Relaxed structures: GeSi3

Biaxial strain was applied to GeSi3 in the (0001) plane. Positive strain is tensile. The atoms and the rest of the lattice relaxed, so that the only stress is the imposed one.

GeSi3 (P3m1), relaxed in PBEsol (GPAW):
{"group": "P3m1", "cell": {"a": 3.871, "c": 6.393}, "sites": [["Ge", "1a", 0, 0, 0.9366], ["Si", "1a", 0, 0, 0.5585], ["Si", "1c", "2/3", "1/3", 0.0674], ["Si", "1c", "2/3", "1/3", 0.4375]]}

GeSi3 (P3m1), relaxed in AM05 (VASP):
{"group": "P3m1", "cell": {"a": 3.873, "c": 6.391}, "sites": [["Ge", "1a", 0, 0, 0.9367], ["Si", "1a", 0, 0, 0.5582], ["Si", "1c", "2/3", "1/3", 0.0676], ["Si", "1c", "2/3", "1/3", 0.4375]]}

GeSi3 (P3m1), -1.6% biaxial strain in the (0001) plane, relaxed in PBEsol (GPAW):
{"group": "P3m1", "cell": {"a": 3.809, "c": 6.431}, "sites": [["Ge", "1a", 0, 0, 0.935], ["Si", "1a", 0, 0, 0.5601], ["Si", "1c", "2/3", "1/3", 0.0689], ["Si", "1c", "2/3", "1/3", 0.436]]}

GeSi3 (P3m1), -1.6% biaxial strain in the (0001) plane, relaxed in AM05 (VASP):
{"group": "P3m1", "cell": {"a": 3.811, "c": 6.427}, "sites": [["Ge", "1a", 0, 0, 0.9351], ["Si", "1a", 0, 0, 0.5598], ["Si", "1c", "2/3", "1/3", 0.0691], ["Si", "1c", "2/3", "1/3", 0.4361]]}

GeSi3 (P3m1), -1.6% biaxial strain in the (0001) plane, relaxed in r2SCAN (VASP):
{"group": "P3m1", "cell": {"a": 3.804, "c": 6.423}, "sites": [["Ge", "1a", 0, 0, 0.9351], ["Si", "1a", 0, 0, 0.5606], ["Si", "1c", "2/3", "1/3", 0.0683], ["Si", "1c", "2/3", "1/3", 0.436]]}

GeSi3 (P3m1), -0.8% biaxial strain in the (0001) plane, relaxed in PBEsol (GPAW):
{"group": "P3m1", "cell": {"a": 3.84, "c": 6.411}, "sites": [["Ge", "1a", 0, 0, 0.9358], ["Si", "1a", 0, 0, 0.5593], ["Si", "1c", "2/3", "1/3", 0.0681], ["Si", "1c", "2/3", "1/3", 0.4368]]}

GeSi3 (P3m1), -0.8% biaxial strain in the (0001) plane, relaxed in AM05 (VASP):
{"group": "P3m1", "cell": {"a": 3.842, "c": 6.408}, "sites": [["Ge", "1a", 0, 0, 0.9359], ["Si", "1a", 0, 0, 0.5589], ["Si", "1c", "2/3", "1/3", 0.0683], ["Si", "1c", "2/3", "1/3", 0.4369]]}

GeSi3 (P3m1), -0.8% biaxial strain in the (0001) plane, relaxed in r2SCAN (VASP):
{"group": "P3m1", "cell": {"a": 3.835, "c": 6.407}, "sites": [["Ge", "1a", 0, 0, 0.9359], ["Si", "1a", 0, 0, 0.5598], ["Si", "1c", "2/3", "1/3", 0.0677], ["Si", "1c", "2/3", "1/3", 0.4367]]}

GeSi3 (P3m1), +0.8% biaxial strain in the (0001) plane, relaxed in PBEsol (GPAW):
{"group": "P3m1", "cell": {"a": 3.902, "c": 6.376}, "sites": [["Ge", "1a", 0, 0, 0.9374], ["Si", "1a", 0, 0, 0.5577], ["Si", "1c", "2/3", "1/3", 0.0667], ["Si", "1c", "2/3", "1/3", 0.4382]]}

GeSi3 (P3m1), +0.8% biaxial strain in the (0001) plane, relaxed in AM05 (VASP):
{"group": "P3m1", "cell": {"a": 3.904, "c": 6.374}, "sites": [["Ge", "1a", 0, 0, 0.9375], ["Si", "1a", 0, 0, 0.5574], ["Si", "1c", "2/3", "1/3", 0.0669], ["Si", "1c", "2/3", "1/3", 0.4382]]}

GeSi3 (P3m1), +0.8% biaxial strain in the (0001) plane, relaxed in r2SCAN (VASP):
{"group": "P3m1", "cell": {"a": 3.897, "c": 6.378}, "sites": [["Ge", "1a", 0, 0, 0.9373], ["Si", "1a", 0, 0, 0.5584], ["Si", "1c", "2/3", "1/3", 0.0664], ["Si", "1c", "2/3", "1/3", 0.4379]]}

GeSi3 (P3m1), +1.6% biaxial strain in the (0001) plane, relaxed in PBEsol (GPAW):
{"group": "P3m1", "cell": {"a": 3.933, "c": 6.36}, "sites": [["Ge", "1a", 0, 0, 0.9382], ["Si", "1a", 0, 0, 0.557], ["Si", "1c", "2/3", "1/3", 0.066], ["Si", "1c", "2/3", "1/3", 0.4388]]}

GeSi3 (P3m1), +1.6% biaxial strain in the (0001) plane, relaxed in AM05 (VASP):
{"group": "P3m1", "cell": {"a": 3.935, "c": 6.359}, "sites": [["Ge", "1a", 0, 0, 0.9383], ["Si", "1a", 0, 0, 0.5567], ["Si", "1c", "2/3", "1/3", 0.0662], ["Si", "1c", "2/3", "1/3", 0.4388]]}

GeSi3 (P3m1), +1.6% biaxial strain in the (0001) plane, relaxed in r2SCAN (VASP):
{"group": "P3m1", "cell": {"a": 3.927, "c": 6.364}, "sites": [["Ge", "1a", 0, 0, 0.938], ["Si", "1a", 0, 0, 0.5578], ["Si", "1c", "2/3", "1/3", 0.0659], ["Si", "1c", "2/3", "1/3", 0.4384]]}

GeSi3 (P3m1), +1.6% biaxial strain in the (0001) plane, other dimensions held, relaxed in PBEsol (GPAW):
{"group": "P3m1", "cell": {"a": 3.933, "c": 6.393}, "sites": [["Ge", "1a", 0, 0, 0.9379], ["Si", "1a", 0, 0, 0.5574], ["Si", "1c", "2/3", "1/3", 0.0664], ["Si", "1c", "2/3", "1/3", 0.4384]]}

GeSi3 (P3m1), +1.6% biaxial strain in the (0001) plane, other dimensions held, relaxed in AM05 (VASP):
{"group": "P3m1", "cell": {"a": 3.935, "c": 6.391}, "sites": [["Ge", "1a", 0, 0, 0.938], ["Si", "1a", 0, 0, 0.5571], ["Si", "1c", "2/3", "1/3", 0.0665], ["Si", "1c", "2/3", "1/3", 0.4384]]}

GeSi3 (P3m1), +1.6% biaxial strain in the (0001) plane, other dimensions held, relaxed in r2SCAN (VASP):
{"group": "P3m1", "cell": {"a": 3.927, "c": 6.392}, "sites": [["Ge", "1a", 0, 0, 0.9377], ["Si", "1a", 0, 0, 0.5581], ["Si", "1c", "2/3", "1/3", 0.0661], ["Si", "1c", "2/3", "1/3", 0.4381]]}
